Relaxed structures: La3Y5S8

One point defect at a time was put into La3Y5S8: S vacancy (next to 3 La and 3 Y); S vacancy (next to 2 La and 4 Y); H interstitial. The perfect cell has 32 atoms. Its lattice was held, and the atoms relaxed.

La3Y5S8 (R-3m), relaxed in r2SCAN+rVV10:
{"group": "R-3m", "cell": {"a": 7.947, "c": 19.741}, "sites": [["La", "9d", 0, 0.5, 0.5], ["S", "6c", 0, 0, 0.2571], ["S", "18h", 0.009, 0.5045, 0.2547], ["Y", "3a", 0, 0, 0], ["Y", "3b", 0, 0, 0.5], ["Y", "9e", 0, 0.5, 0]]}

A neutral S vacancy (next to 3 La and 3 Y) in La3Y5S8 (R-3m), 32-atom cell, relaxed in r2SCAN:
{"group": "R3m", "cell": {"a": 7.975, "c": 39.6}, "sites": [["La", "9b", 0.0011, 0.5005, 0.7508], ["La", "9b", 0.0023, 0.5011, 0.2499], ["S", "3a", 0, 0, 0.1292], ["S", "3a", 0, 0, 0.3714], ["S", "3a", 0, 0, 0.6277], ["S", "9b", 0.0082, 0.5041, 0.8727], ["S", "9b", 0.0089, 0.5044, 0.3727], ["S", "9b", 0.171, 0.342, 0.9604], ["S", "9b", 0.1719, 0.3437, 0.4611], ["Y", "3a", 0, 0, 0.2496], ["Y", "3a", 0, 0, 0.5001], ["Y", "3a", 0, 0, 0.7505], ["Y", "3a", 0, 0, 0.9996], ["Y", "9b", 0.1676, 0.3353, 0.3326], ["Y", "9b", 0.169, 0.3379, 0.8332]]}

A neutral S vacancy (next to 3 La and 3 Y) in La3Y5S8 (R-3m), 32-atom cell, relaxed in PBEsol:
{"group": "R3m", "cell": {"a": 7.873, "c": 39.066}, "sites": [["La", "9b", 0.0011, 0.5006, 0.7507], ["La", "9b", 0.0028, 0.5014, 0.2501], ["S", "3a", 0, 0, 0.1289], ["S", "3a", 0, 0, 0.3716], ["S", "3a", 0, 0, 0.6273], ["S", "9b", 0.0078, 0.5039, 0.873], ["S", "9b", 0.0085, 0.5043, 0.3729], ["S", "9b", 0.1705, 0.341, 0.9602], ["S", "9b", 0.1716, 0.3431, 0.4609], ["Y", "3a", 0, 0, 0.2497], ["Y", "3a", 0, 0, 0.5002], ["Y", "3a", 0, 0, 0.7505], ["Y", "3a", 0, 0, 0.9997], ["Y", "9b", 0.1677, 0.3354, 0.3326], ["Y", "9b", 0.1695, 0.3389, 0.8331]]}

A neutral S vacancy (next to 3 La and 3 Y) in La3Y5S8 (R-3m), 32-atom cell, relaxed in r2SCAN+rVV10:
{"group": "R3m", "cell": {"a": 7.947, "c": 39.483}, "sites": [["La", "9b", 0.001, 0.5005, 0.7507], ["La", "9b", 0.0016, 0.5008, 0.2498], ["S", "3a", 0, 0, 0.1293], ["S", "3a", 0, 0, 0.3715], ["S", "3a", 0, 0, 0.6276], ["S", "9b", 0.0081, 0.504, 0.8727], ["S", "9b", 0.0088, 0.5044, 0.3727], ["S", "9b", 0.171, 0.342, 0.9604], ["S", "9b", 0.1718, 0.3437, 0.461], ["Y", "3a", 0, 0, 0.2496], ["Y", "3a", 0, 0, 0.5001], ["Y", "3a", 0, 0, 0.7504], ["Y", "3a", 0, 0, 0.9996], ["Y", "9b", 0.1675, 0.3351, 0.3326], ["Y", "9b", 0.1686, 0.3371, 0.8333]]}

A neutral S vacancy (next to 2 La and 4 Y) in La3Y5S8 (R-3m), 32-atom cell, relaxed in r2SCAN:
31
Lattice="3.9877 -6.9069 0 7.9754 0 0 -3.9877 -2.3023 13.1999" pbc="T T T"
Y 5.985 -3.456 -0.001
Y 2.007 -3.445 -0.001
Y 0.08 -0.046 0.043
Y 3.987 -0.015 -0.001
S 3.995 -4.554 1.549
S 7.99 -4.613 1.494
S 2.077 -1.199 1.531
S 5.941 -1.183 1.549
Y 3.983 -2.299 3.249
La 2.005 -5.762 3.283
La 5.985 -5.775 3.27
La 0.018 -2.296 3.27
S 7.976 -6.966 5.04
S 2.046 -3.425 5.04
S 5.926 -3.421 5.04
S 3.986 -6.906 5.093
Y 5.977 -8.056 6.607
Y 1.985 -8.037 6.633
Y 0.006 -4.608 6.647
Y 3.965 -4.608 6.633
S 3.977 -2.296 8.119
S 2.014 -5.767 8.188
S 5.918 -5.782 8.162
S -0.009 -2.234 8.162
Y 3.908 -6.861 9.854
La 7.963 -6.906 9.914
La -2.001 -3.449 9.911
La 1.987 -3.443 9.914
S 2.057 -8.022 11.643
S 3.988 -4.677 11.643
S 0.005 -4.607 11.685

A neutral S vacancy (next to 2 La and 4 Y) in La3Y5S8 (R-3m), 32-atom cell, relaxed in PBEsol:
31
Lattice="3.9365 -6.8181 0 7.8729 0 0 -3.9365 -2.2727 13.0222" pbc="T T T"
Y 1.98 -3.389 0.006
Y 0.087 -0.05 0.045
Y 3.925 -0.02 0.006
S 7.888 -4.554 1.481
S 3.94 -4.503 1.53
S 2.045 -1.18 1.522
S 5.87 -1.161 1.53
La 5.91 -5.696 3.231
La 9.848 -5.686 3.241
La 0.015 -2.27 3.231
Y 3.933 -2.271 3.21
S 7.874 -6.875 4.965
S 3.935 -6.817 5.014
S 2.018 -3.382 4.965
S 5.851 -3.378 4.968
Y 5.902 -7.953 6.516
Y 1.961 -7.934 6.543
Y 3.915 -4.549 6.543
Y 0.004 -4.548 6.551
S 3.926 -2.267 8.021
S 1.982 -5.69 8.085
S 5.846 -5.711 8.062
S -0.004 -2.207 8.062
Y 3.851 -6.769 9.714
La -0.005 -6.814 9.773
La -1.974 -3.406 9.776
La 1.962 -3.407 9.773
S 2.026 -7.922 11.477
S 3.938 -4.612 11.477
S 0.005 -4.548 11.517
Y 1.973 -5.685 13.019

A neutral S vacancy (next to 2 La and 4 Y) in La3Y5S8 (R-3m), 32-atom cell, relaxed in r2SCAN+rVV10:
31
Lattice="3.9734 -6.8822 0 7.9469 0 0 -3.9734 -2.2941 13.1609" pbc="T T T"
Y 5.963 -3.443 -0.001
Y 0.076 -0.044 0.039
S 7.961 -4.596 1.49
S 3.98 -4.539 1.545
S 2.07 -1.195 1.524
S 5.921 -1.178 1.545
Y 3.972 -2.293 3.244
La 5.964 -5.752 3.263
La 1.996 -5.741 3.275
La 0.017 -2.289 3.263
S 7.947 -6.941 5.025
S 2.038 -3.412 5.025
S 5.905 -3.409 5.025
S 3.972 -6.881 5.077
Y 1.979 -8.01 6.611
Y 5.956 -8.027 6.588
Y 0.003 -4.59 6.622
Y 3.953 -4.591 6.611
S 5.897 -5.761 8.139
S 3.963 -2.288 8.096
S -0.009 -2.226 8.139
S 2.005 -5.746 8.167
Y 3.898 -6.839 9.829
La 7.929 -6.885 9.889
La -1.994 -3.437 9.882
La 1.98 -3.425 9.889
S 2.049 -7.993 11.608
S 3.973 -4.66 11.608
S 0.005 -4.591 11.649
Y -1.974 -5.733 13.154
Y 0.005 -2.306 13.154

A neutral H interstitial in La3Y5S8 (R-3m), 32-atom cell, relaxed in r2SCAN:
{"group": "R3m", "cell": {"a": 7.975, "c": 39.6}, "sites": [["H", "3a", 0, 0, 0.5615], ["La", "9b", 0.0107, 0.5053, 0.2493], ["La", "9b", 0.1678, 0.3356, 0.0834], ["S", "3a", 0, 0, 0.1278], ["S", "3a", 0, 0, 0.3718], ["S", "3a", 0, 0, 0.6308], ["S", "3a", 0, 0, 0.872], ["S", "9b", 0.0086, 0.5043, 0.3728], ["S", "9b", 0.0254, 0.5127, 0.872], ["S", "9b", 0.169, 0.3379, 0.4609], ["S", "9b", 0.1695, 0.3391, 0.9602], ["Y", "3a", 0, 0, 0.2514], ["Y", "3a", 0, 0, 0.503], ["Y", "3a", 0, 0, 0.7509], ["Y", "3a", 0, 0, 0.9995], ["Y", "9b", 0.0027, 0.5013, 0.4988], ["Y", "9b", 0.0046, 0.5023, 0.0003]]}

A neutral H interstitial in La3Y5S8 (R-3m), 32-atom cell, relaxed in PBEsol:
{"group": "R3m", "cell": {"a": 7.873, "c": 39.066}, "sites": [["H", "3a", 0, 0, 0.5614], ["La", "9b", 0.0099, 0.505, 0.2493], ["La", "9b", 0.1674, 0.3348, 0.0833], ["S", "3a", 0, 0, 0.1278], ["S", "3a", 0, 0, 0.372], ["S", "3a", 0, 0, 0.6304], ["S", "3a", 0, 0, 0.8722], ["S", "9b", 0.0085, 0.5043, 0.373], ["S", "9b", 0.0239, 0.5119, 0.8722], ["S", "9b", 0.1688, 0.3375, 0.4607], ["S", "9b", 0.1692, 0.3385, 0.9601], ["Y", "3a", 0, 0, 0.2513], ["Y", "3a", 0, 0, 0.5028], ["Y", "3a", 0, 0, 0.7508], ["Y", "3a", 0, 0, 0.9997], ["Y", "9b", 0.0025, 0.5013, 0.4989], ["Y", "9b", 0.0041, 0.502, 0.0003]]}

A neutral H interstitial in La3Y5S8 (R-3m), 32-atom cell, relaxed in r2SCAN+rVV10:
{"group": "R3m", "cell": {"a": 7.947, "c": 39.483}, "sites": [["H", "3a", 0, 0, 0.5615], ["La", "9b", 0.0104, 0.5052, 0.2493], ["La", "9b", 0.1677, 0.3354, 0.0834], ["S", "3a", 0, 0, 0.1278], ["S", "3a", 0, 0, 0.3718], ["S", "3a", 0, 0, 0.6308], ["S", "3a", 0, 0, 0.872], ["S", "9b", 0.0087, 0.5043, 0.3728], ["S", "9b", 0.0252, 0.5126, 0.872], ["S", "9b", 0.1689, 0.3378, 0.4609], ["S", "9b", 0.1695, 0.339, 0.9602], ["Y", "3a", 0, 0, 0.2514], ["Y", "3a", 0, 0, 0.5029], ["Y", "3a", 0, 0, 0.7508], ["Y", "3a", 0, 0, 0.9995], ["Y", "9b", 0.0027, 0.5014, 0.4989], ["Y", "9b", 0.0045, 0.5022, 0.0003]]}
